Relaxed structures: InGa2P3

Films of InGa2P3 with (10-10) faces were cut to different thicknesses. Each has the bulk's composition, and bare surfaces. The in-plane lattice was held at the bulk's, and all atoms relaxed.

The (10-10) surface of InGa2P3 (P63mc), 3.4 Å film, relaxed in r2SCAN:
12
Lattice="3.9464 0 0 0 19.6114 0 0 0 14.1354" pbc="T T F"
P 1.973 5.446 5.98
P 1.973 18.735 6.323
P 1.973 12.165 6.521
In 0 6.66 6.817
Ga 0 0.189 6.909
Ga 1.973 3.381 6.961
Ga 1.973 9.995 7.226
Ga 0 13.187 7.174
In 1.973 16.466 7.318
P 0 2.359 7.614
P 0 8.93 7.812
P 0 15.252 8.155

The (10-10) surface of InGa2P3 (P63mc), 3.4 Å film, relaxed in PBEsol:
12
Lattice="3.9334 0 0 0 19.5326 0 0 0 14.1354" pbc="T T F"
P 1.967 5.43 5.933
P 1.967 18.647 6.292
P 1.967 12.12 6.508
In 0 6.637 6.797
Ga 0 0.184 6.902
Ga 1.967 3.373 6.943
Ga 1.967 9.95 7.233
Ga 0 13.139 7.193
In 1.967 16.403 7.338
P 0 2.353 7.628
P 0 8.88 7.843
P 0 15.196 8.202

The (10-10) surface of InGa2P3 (P63mc), 6.8 Å film, relaxed in r2SCAN:
24
Lattice="3.9464 0 0 0 19.6114 0 0 0 17.5416" pbc="T T F"
P 1.973 5.548 6.125
P 1.973 19.015 6.311
P 1.973 12.201 6.358
In 1.973 16.634 6.895
Ga 1.973 3.479 7.032
Ga 1.973 10.066 7.083
In 0 6.34 7.467
Ga 0 12.877 7.491
Ga 0 19.58 7.515
P 0 15.292 7.576
P 0 2.387 7.703
P 0 8.957 7.703
P 0 12.193 9.839
P 0 18.763 9.839
P 0 5.487 9.966
Ga 0 9.774 10.027
Ga 0 3.072 10.05
In 0 16.145 10.074
Ga 1.973 0.26 10.459
Ga 1.973 13.285 10.51
In 1.973 6.828 10.647
P 1.973 2.396 11.183
P 1.973 9.209 11.231
P 1.973 15.354 11.417

The (10-10) surface of InGa2P3 (P63mc), 6.8 Å film, relaxed in PBEsol:
24
Lattice="3.9334 0 0 0 19.5326 0 0 0 17.5416" pbc="T T F"
P 1.967 5.543 6.115
P 1.967 18.943 6.298
P 1.967 12.163 6.352
In 1.967 16.577 6.93
Ga 1.967 3.478 7.044
Ga 1.967 10.033 7.107
In 0 6.306 7.479
Ga 0 12.812 7.51
Ga 0 19.488 7.52
P 0 15.223 7.589
P 0 2.37 7.701
P 0 8.911 7.717
P 0 12.136 9.841
P 0 18.677 9.825
Ga 0 3.046 10.032
P 0 5.457 9.953
Ga 0 9.721 10.022
In 0 16.072 10.063
Ga 1.967 0.267 10.434
Ga 1.967 13.244 10.497
In 1.967 6.811 10.612
P 1.967 2.397 11.189
P 1.967 9.177 11.243
P 1.967 15.309 11.427

The (10-10) surface of InGa2P3 (P63mc), 10.2 Å film, relaxed in r2SCAN:
36
Lattice="3.9464 0 0 0 19.6114 0 0 0 20.9479" pbc="T T F"
P 1.973 5.566 6.046
P 1.973 12.235 6.415
P 1.973 19.069 6.355
In 1.973 16.672 6.833
Ga 1.973 3.526 7.008
Ga 1.973 10.098 7.1
In 0 6.354 7.403
P 0 15.308 7.488
Ga 0 0.001 7.576
Ga 0 12.882 7.571
P 0 2.42 7.697
P 0 8.963 7.702
P 0 5.535 9.844
P 0 12.198 9.882
In 0 16.289 9.892
P 0 18.86 9.862
Ga 0 3.173 9.986
Ga 0 9.805 9.983
Ga 1.973 -0.001 10.965
Ga 1.973 12.979 10.962
P 1.973 2.393 11.066
In 1.973 6.484 11.056
P 1.973 9.054 11.086
P 1.973 15.341 11.103
P 1.973 18.769 13.246
P 1.973 12.225 13.251
Ga 1.973 3.076 13.376
Ga 1.973 9.807 13.372
P 1.973 5.502 13.46
In 1.973 16.16 13.545
Ga 0 0.293 13.848
Ga 0 13.331 13.94
In 0 6.866 14.115
P 0 2.429 14.533
P 0 9.263 14.593
P 0 15.372 14.902

The (10-10) surface of InGa2P3 (P63mc), 10.2 Å film, relaxed in PBEsol:
36
Lattice="3.9334 0 0 0 19.5326 0 0 0 20.9479" pbc="T T F"
P 1.967 5.561 6.045
P 1.967 12.197 6.409
P 1.967 19.002 6.352
In 1.967 16.616 6.873
Ga 1.967 3.527 7.032
Ga 1.967 10.065 7.126
In 0 6.324 7.419
P 0 15.239 7.5
Ga 0 12.819 7.586
Ga 0 19.527 7.585
P 0 2.407 7.706
P 0 8.918 7.717
P 0 5.512 9.845
P 0 12.143 9.884
In 0 16.221 9.889
P 0 18.779 9.859
Ga 0 3.154 9.986
Ga 0 9.757 9.985
Ga 1.967 12.92 10.962
Ga 1.967 19.523 10.962
P 1.967 2.377 11.064
In 1.967 6.454 11.058
P 1.967 9.013 11.089
P 1.967 15.278 11.103
P 1.967 12.174 13.242
P 1.967 18.684 13.231
Ga 1.967 3.053 13.362
P 1.967 5.473 13.447
Ga 1.967 9.761 13.363
In 1.967 16.09 13.529
Ga 0 0.299 13.821
Ga 0 13.294 13.916
In 0 6.85 14.075
P 0 2.43 14.539
P 0 9.235 14.596
P 0 15.327 14.902
